Relaxed structures: La5Co2Te

In La5Co2Te, one Te atom in 4 was replaced by Se or I. All runs used one cell of 32 atoms, in which the atoms and the lattice relaxed.

La5Co2Te (Fmmm), relaxed in r2SCAN (doubtful: this method may have relaxed the cell to another structure than the given one):
{"group": "Fmmm", "cell": {"a": 11.357, "b": 11.376, "c": 13.848}, "sites": [["Co", "8g", 0.1861, 0, 0.5], ["Co", "8h", 0, 0.186, 0], ["La", "8e", 0.25, 0.25, 0], ["La", "16m", 0, 0.149, 0.3687], ["La", "16n", 0.1492, 0, 0.1313], ["Te", "8f", 0.25, 0.25, 0.25]]}

Se substituting for Te in La5Co2Te (Fmmm), 1 in 4, relaxed in PBEsol:
{"group": "C222", "cell": {"a": 11.109, "b": 13.352, "c": 11.14}, "sites": [["Co", "4k", 0.25, 0.25, 0.1053], ["Co", "4k", 0.25, 0.25, 0.3885], ["Co", "8l", 0.1084, 0.2528, 0.744], ["La", "4g", 0, 0.25, 0], ["La", "4h", 0, 0.2549, 0.5], ["La", "8l", 0.0933, 0.3867, 0.2533], ["La", "8l", 0.0946, 0.1192, 0.2505], ["La", "8l", 0.2467, 0.3844, 0.591], ["La", "8l", 0.2494, 0.3831, 0.9022], ["Se", "2c", 0, 0.5, 0.5], ["Te", "2a", 0, 0, 0], ["Te", "2b", 0, 0.5, 0], ["Te", "2d", 0, 0, 0.5]]}

Se substituting for Te in La5Co2Te (Fmmm), 1 in 4, relaxed in r2SCAN (doubtful: this method may have relaxed the cell to another structure than the given one):
{"group": "C222", "cell": {"a": 11.369, "b": 13.709, "c": 11.312}, "sites": [["Co", "4k", 0.25, 0.25, 0.0654], ["Co", "4k", 0.25, 0.25, 0.4319], ["Co", "8l", 0.0669, 0.2546, 0.7453], ["La", "4g", 0, 0.2503, 0], ["La", "4h", 0, 0.2525, 0.5], ["La", "8l", 0.096, 0.3855, 0.2542], ["La", "8l", 0.1053, 0.1206, 0.2507], ["La", "8l", 0.2479, 0.383, 0.5985], ["La", "8l", 0.2498, 0.1183, 0.8983], ["Se", "2c", 0, 0.5, 0.5], ["Te", "2a", 0, 0, 0], ["Te", "2b", 0, 0.5, 0], ["Te", "2d", 0, 0, 0.5]]}

Se substituting for Te in La5Co2Te (Fmmm), 1 in 4, relaxed in HSE06 (doubtful: this method may have relaxed the cell to another structure than the given one):
{"group": "C222", "cell": {"a": 11.345, "b": 13.791, "c": 11.259}, "sites": [["Co", "4k", 0.25, 0.25, 0.0651], ["Co", "4k", 0.25, 0.25, 0.4318], ["Co", "8l", 0.0669, 0.2531, 0.7443], ["La", "4g", 0, 0.2509, 0], ["La", "4h", 0, 0.2515, 0.5], ["La", "8l", 0.0959, 0.3852, 0.2541], ["La", "8l", 0.1027, 0.1192, 0.2507], ["La", "8l", 0.2479, 0.3834, 0.5972], ["La", "8l", 0.2496, 0.1176, 0.9005], ["Se", "2c", 0, 0.5, 0.5], ["Te", "2a", 0, 0, 0], ["Te", "2b", 0, 0.5, 0], ["Te", "2d", 0, 0, 0.5]]}

I substituting for Te in La5Co2Te (Fmmm), 1 in 4, relaxed in PBEsol (doubtful: the cells may differ in a second way, such as a distortion that only some of them made, so their differences needn't come from the stated change):
{"group": "C222", "cell": {"a": 11.153, "b": 13.652, "c": 11.097}, "sites": [["Co", "4k", 0.25, 0.25, 0.0722], ["Co", "4k", 0.25, 0.25, 0.4279], ["Co", "8l", 0.0718, 0.2502, 0.748], ["I", "2c", 0, 0.5, 0.5], ["La", "4g", 0, 0.2492, 0], ["La", "4h", 0, 0.2469, 0.5], ["La", "8l", 0.1013, 0.1166, 0.2497], ["La", "8l", 0.1041, 0.3808, 0.2472], ["La", "8l", 0.2477, 0.1187, 0.6022], ["La", "8l", 0.2496, 0.3826, 0.8981], ["Te", "2a", 0, 0, 0], ["Te", "2b", 0, 0.5, 0], ["Te", "2d", 0, 0, 0.5]]}

I substituting for Te in La5Co2Te (Fmmm), 1 in 4, relaxed in r2SCAN:
{"group": "C222", "cell": {"a": 11.393, "b": 13.879, "c": 11.352}, "sites": [["Co", "4k", 0.25, 0.25, 0.0637], ["Co", "4k", 0.25, 0.25, 0.4367], ["Co", "8l", 0.0631, 0.2503, 0.7467], ["I", "2c", 0, 0.5, 0.5], ["La", "4g", 0, 0.2486, 0], ["La", "4h", 0, 0.2468, 0.5], ["La", "8l", 0.1019, 0.1177, 0.2498], ["La", "8l", 0.104, 0.3787, 0.2464], ["La", "8l", 0.247, 0.1204, 0.6026], ["La", "8l", 0.2495, 0.3811, 0.898], ["Te", "2a", 0, 0, 0], ["Te", "2b", 0, 0.5, 0], ["Te", "2d", 0, 0, 0.5]]}

I substituting for Te in La5Co2Te (Fmmm), 1 in 4, relaxed in HSE06:
{"group": "C222", "cell": {"a": 11.378, "b": 13.948, "c": 11.299}, "sites": [["Co", "4k", 0.25, 0.25, 0.0634], ["Co", "4k", 0.25, 0.25, 0.4366], ["Co", "8l", 0.0632, 0.2502, 0.7464], ["I", "2c", 0, 0.5, 0.5], ["La", "4g", 0, 0.2485, 0], ["La", "4h", 0, 0.2461, 0.5], ["La", "8l", 0.1003, 0.1174, 0.2499], ["La", "8l", 0.1026, 0.3797, 0.2469], ["La", "8l", 0.2475, 0.1195, 0.601], ["La", "8l", 0.2494, 0.3819, 0.9003], ["Te", "2a", 0, 0, 0], ["Te", "2b", 0, 0.5, 0], ["Te", "2d", 0, 0, 0.5]]}
